Computed properties of SrPtCu4 (P-6m2)

The starting structure is a calculated one, made by putting other elements into a structure from the Materials Project or the Crystallography Open Database and relaxing it with the learned potential PET-OMat.

How was it computed?
Structure relaxed by PBEsol in the program VASP. Also run on that structure: the hybrid HSE06 (VASP). Relaxed separately: the machine-learned potential SevenNet-l3i5 and r2SCAN (GPAW).

Computing times, on virtual CPUs of a shared Intel Xeon server
Method | k-points | One run
PBEsol (VASP) | 9×9×10 | not given
r2SCAN (GPAW) | 9×9×10 | 2.6 min on 8 CPUs
TM (VASP) | 9×9×10 | not given
HSE06 (VASP) | 8×8×8 | not given
SevenNet-l3i5 | n/a | under 1 s on 1 CPU
One run is the wall time to compute the 6-atom cell from scratch, at fixed geometry with those k-points, plus any analysis of its bands, orbitals and charges, which differs between methods. HSE06 (VASP) takes its exact exchange from every second k-point along each axis.

HSE06 tends to make a metal's bands too wide and its moments too large, so a GGA is often nearer to measurement. The density of states is a broadened average over interpolated bands, and can be 20% or more from the value at the Fermi level itself.

What does the calculation predict?
Property | Method and value
Formation energy (eV/atom) | PBEsol gives −0.223, SevenNet-l3i5 gives −0.252, r2SCAN gives −0.264
Volume per atom (Å³) | PBEsol gives 15.93, SevenNet-l3i5 gives 16.68, r2SCAN gives 16.38
Bulk modulus (GPa) | SevenNet-l3i5 gives 90
Density of states at E_F (states/eV per atom) | PBEsol gives 0.30, HSE06 gives 0.20, r2SCAN gives 0.29

It has no band gap in PBEsol. It has none in HSE06 either.

What is known of its stability?
At 0 K, SevenNet-l3i5 finds no imaginary vibration in a supercell of 48 atoms.

Where are the atoms?
The crystal is hexagonal (P-6m2). Its primitive cell in POSCAR format:
SrPtCu4
1.0
5.196 0 0
-2.598 4.4998 0
0 0 4.0886
Cu Sr Pt
4 1 1
Direct
0.6667 0.3333 0
0.5044 0.4956 0.5
0.9913 0.4956 0.5
0.5044 0.0087 0.5
0 0 0
0.3333 0.6667 0